Relaxed structures: Zr2Se3S

Sheets with different numbers of (100) layers were taken from layered Zr2Se3S, stacked as in the bulk. Indices refer to the conventional cell of the ordered crystal (Cm). On the hexagonal axes of the simpler crystal in which Se and S aren't told apart, (100) is of the type {0001}. Each sheet stands free in vacuum, and its atoms and in-plane lattice relaxed.

A sheet of Zr2Se3S (Cm), 1 layer, relaxed in PBE+D3(BJ) (VASP):
6
Lattice="3.7321 0 0 0 6.4488 0 0 0 16.2282" pbc="T T F"
Se 0 4.301 6.497
S 1.866 1.07 6.701
Zr 0 0.014 8.089
Zr 1.866 3.209 8.104
Se 0 2.159 9.725
Se 1.866 5.368 9.715

A sheet of Zr2Se3S (Cm), 2 layers, relaxed in PBE+D3(BJ) (VASP):
12
Lattice="3.7238 0 0 0 6.435 0 0 0 22.2095" pbc="T T F"
Se 0 4.295 6.479
S 1.862 1.062 6.691
Zr 0 0.01 8.087
Zr 1.862 3.199 8.087
Se 0 2.16 9.711
Se 1.862 5.348 9.71
Se 1.862 1.071 12.497
S 0 4.29 12.68
Zr 1.862 3.235 14.076
Zr 0 6.418 14.1
Se 0 2.144 15.705
Se 1.862 5.368 15.724
